Relaxed structures: ZnO

In ZnO, every Zn atom was replaced by Mg or Cd. Each began in the structure of ZnO, and the atoms and the lattice relaxed within its symmetry.

ZnO (P42/mnm), relaxed in LDA (VASP):
{"group": "P4_2/mnm", "cell": {"a": 5.457, "c": 3.214}, "sites": [["O", "4f", 0.182, 0.818, 0.5], ["Zn", "4g", 0.1822, 0.1822, 0.5]]}

ZnO (P42/mnm), relaxed in PBE+D4 (CP2K):
{"group": "P4_2/mnm", "cell": {"a": 5.567, "c": 3.284}, "sites": [["O", "4f", 0.1821, 0.8179, 0.5], ["Zn", "4g", 0.1827, 0.1827, 0.5]]}

MgO (P42/mnm), relaxed in LDA (VASP):
{"group": "P4_2/mnm", "cell": {"a": 5.444, "c": 3.245}, "sites": [["Mg", "4g", 0.1796, 0.1796, 0.5], ["O", "4f", 0.1836, 0.8164, 0.5]]}

MgO (P42/mnm), relaxed in PBE+D4 (CP2K):
{"group": "P4_2/mnm", "cell": {"a": 5.527, "c": 3.365}, "sites": [["Mg", "4g", 0.1864, 0.1864, 0.5], ["O", "4f", 0.1824, 0.8176, 0.5]]}

CdO (P42/mnm), relaxed in LDA (VASP):
{"group": "P4_2/mnm", "cell": {"a": 6.027, "c": 3.616}, "sites": [["Cd", "4g", 0.1877, 0.1877, 0.5], ["O", "4f", 0.1781, 0.8219, 0.5]]}

CdO (P42/mnm), relaxed in PBEsol (Quantum ESPRESSO):
{"group": "P4_2/mnm", "cell": {"a": 6.107, "c": 3.637}, "sites": [["Cd", "4g", 0.1867, 0.1867, 0.5], ["O", "4f", 0.1778, 0.8222, 0.5]]}

CdO (P42/mnm), relaxed in PBE+D4 (CP2K):
{"group": "P4_2/mnm", "cell": {"a": 6.152, "c": 3.696}, "sites": [["Cd", "4g", 0.1873, 0.1873, 0.5], ["O", "4f", 0.1789, 0.8211, 0.5]]}

MgO (P42/mnm), held on the lattice of ZnO, relaxed in LDA (VASP):
{"group": "P4_2/mnm", "cell": {"a": 5.457, "c": 3.214}, "sites": [["Mg", "4g", 0.1789, 0.1789, 0.5], ["O", "4f", 0.1827, 0.8173, 0.5]]}

MgO (P42/mnm), held on the lattice of ZnO, relaxed in PBEsol (Quantum ESPRESSO):
{"group": "P4_2/mnm", "cell": {"a": 5.513, "c": 3.245}, "sites": [["Mg", "4g", 0.1789, 0.1789, 0.5], ["O", "4f", 0.1828, 0.8172, 0.5]]}
